Crystal record: LiVPtCd (F-43m)

This crystal was modelled from LiNbPtZn (F-43m) by replacing Nb by V, then replacing Zn by Cd.

HSE06: hybrid DFT (our DFT code), gave the structure
r2SCAN: meta-GGA DFT (our DFT code), relaxed for itself
HSE12+SOC: hybrid DFT (our DFT code), relaxed for itself
RPA@r2SCAN: random-phase approximation (VASP), at the HSE06 geometry

Computing times, on virtual CPUs of a shared AMD EPYC server
Method | k-points | One run
HSE06 (our DFT code) | 8×8×8 | 51 s on 2 CPUs
r2SCAN (our DFT code) | 8×8×8 | 20 s on 1 CPU
r2SCAN+rVV10 (our DFT code) | 8×8×8 | 14 s on 1 CPU
TM (VASP) | 8×8×8 | not given
HSE12+SOC (our DFT code) | 4×4×4 | 2.2 min on 1 CPU
RPA@r2SCAN (VASP) | n/a | not given
PBEsol+DMFT (w2dynamics) | 16×16×16 | not given
One run is the wall time to compute the 4-atom cell from scratch, at fixed geometry with those k-points, plus any analysis of its bands, orbitals and charges, which differs between methods. Semilocal runs correct the energies, forces and stresses of HSE12+SOC (our DFT code) for a coarse k-mesh, and a single run's time leaves them out. The RPA's time for a cell covers about twenty starts of its program, on the primitive cell and several k-meshes, which count as one run. DMFT's k-points and times are for primitive cells, which can have fewer atoms, and one run covers its bands and all the iterations of its loop.

The RPA's numerical error is about 5 meV per atom in a crystal with a clear gap and 15 in one without, or at times three times that, so it doesn't resolve smaller differences. HSE12 is a refit of the screened hybrid HSE06, with more exact exchange.

data_LiVPtCd
_symmetry_space_group_name_H-M 'F-43m'
_symmetry_Int_Tables_number 216
_cell_length_a 6.194
_cell_length_b 6.194
_cell_length_c 6.194
_cell_angle_alpha 90
_cell_angle_beta 90
_cell_angle_gamma 90
loop_
_atom_site_label
_atom_site_fract_x
_atom_site_fract_y
_atom_site_fract_z
Li1 0 0 0
Cd1 0.25 0.25 0.75
V1 0.25 0.25 0.25
Pt1 0 0 0.5

Property | HSE06 | r2SCAN | HSE12+SOC | RPA@r2SCAN
Band gap (eV) | 0.78 | 0.41 | 0.71 | n/a
Formation energy (eV/atom) | −0.233 | −0.239 | n/a | −0.272
Volume per atom (Å³) | 14.85 | 14.95 | 14.80 | n/a
Bulk modulus (GPa) | 138 | 139 | n/a | n/a
Harmonic-mean electron mass (m_e) | n/a | 0.435 | 5.641 | n/a
Harmonic-mean hole mass (m_e) | n/a | 0.25 | 0.36 | n/a
Shear modulus (GPa) | 43 | 46 | n/a | n/a
Debye temperature from elasticity (K) | 280 | 288 | n/a | n/a

All-electron LDA in the program Elk disagrees on the band gap, giving 0.16 eV. Dynamical mean-field theory (PBEsol+DMFT in w2dynamics; U = 4.9 eV and J = 0.64 eV on V d) describes the paramagnet at 600 K. Such results depend on U and J. The paramagnet is a semimetal, or has a gap too narrow to survive at this temperature. It has unscreened d moments of up to 0.7 μB.

At 0 K, PBEsol in our DFT code finds no imaginary vibration at the zone centre.